Hexagonal WNbSb2 from first principles

WNbSb2 was built from WMoSb2 (P-6m2; itself made from MoP by substitution) by replacing Mo by Nb.

PBE: plane-wave DFT (VASP), gave the structure
MACE-MPA-0: machine-learned potential, relaxed for itself

Computing times, on virtual CPUs of a shared server
Method | k-points | One run
PBE (VASP) | 13×13×5 | 63 s on 1 CPU
rSCAN (VASP) | 13×13×5 | 4.1 min on 1 CPU
MACE-MPA-0 | n/a | under 1 s on 1 CPU
One run is the wall time to compute the 4-atom cell from scratch, at fixed geometry with those k-points, plus any analysis of its bands, orbitals and charges, which differs between methods.

The density of states is a broadened average over interpolated bands, and can be 20% or more from the value at the Fermi level itself. The Fermi velocity is from interpolated bands, which at times puts it 10 to 20% too low.

The crystal is hexagonal (P-6m2). Its primitive cell in extended XYZ format, in Å:
4
Lattice="1.7902 0 3.1008 -3.5805 0 0 0 -7.4496 0" pbc="T T T"
Nb 0 0 0
Sb -1.79 -1.904 1.034
Sb -1.79 -5.545 1.034
W 0 -3.725 0

Property | Method and value
Formation energy (eV/atom) | PBE gives 0.264, MACE-MPA-0 gives 0.253
Volume per atom (Å³) | PBE gives 20.68, MACE-MPA-0 gives 20.10
Bulk modulus (GPa) | MACE-MPA-0 gives 150
Density of states at E_F (states/eV per atom) | PBE gives 0.72
Mean Fermi velocity (10⁵ m/s) | PBE gives 3.3

It has no band gap in PBE, and the states at the Fermi level are mainly Nb d and W d.

At 0 K, MACE-MPA-0 finds it unstable, with imaginary vibration in a supercell of 64 atoms (down to 65i cm⁻¹). In PBE it is unstable against its elements.